Relaxed structures: HgFeAl4Se8

In HgFeAl4Se8, every Fe atom was replaced by V, Mn or Ga. Each began in the structure of HgFeAl4Se8, and the atoms and the lattice relaxed within its symmetry.

HgFeAl4Se8 (F-43m), spin-polarized, relaxed in PBE (CP2K):
{"group": "F-43m", "cell": {"a": 10.849}, "sites": [["Al", "16e", 0.1257, 0.1257, 0.1257], ["Fe", "4b", 0, 0, 0.5], ["Hg", "4d", 0.25, 0.25, 0.75], ["Se", "16e", 0.1104, 0.1104, 0.8896], ["Se", "16e", 0.1334, 0.1334, 0.3666]]}

HgVAl4Se8 (F-43m), spin-polarized, relaxed in PBE (CP2K):
{"group": "F-43m", "cell": {"a": 10.902}, "sites": [["Al", "16e", 0.1252, 0.1252, 0.1252], ["Hg", "4d", 0.25, 0.25, 0.75], ["Se", "16e", 0.1104, 0.1104, 0.8896], ["Se", "16e", 0.1346, 0.1346, 0.3654], ["V", "4b", 0, 0, 0.5]]}

HgMnAl4Se8 (F-43m), spin-polarized, not the ground state, relaxed in PBE (CP2K):
{"group": "F-43m", "cell": {"a": 10.905}, "sites": [["Al", "16e", 0.1257, 0.1257, 0.8743], ["Hg", "4c", 0.25, 0.25, 0.25], ["Mn", "4b", 0, 0, 0.5], ["Se", "16e", 0.1103, 0.1103, 0.1103], ["Se", "16e", 0.1355, 0.1355, 0.6355]]}

HgGaAl4Se8 (F-43m), relaxed in PBE (CP2K):
{"group": "F-43m", "cell": {"a": 10.986}, "sites": [["Al", "16e", 0.1249, 0.1249, 0.1249], ["Ga", "4b", 0, 0, 0.5], ["Hg", "4d", 0.25, 0.25, 0.75], ["Se", "16e", 0.1102, 0.1102, 0.8898], ["Se", "16e", 0.1377, 0.1377, 0.3623]]}
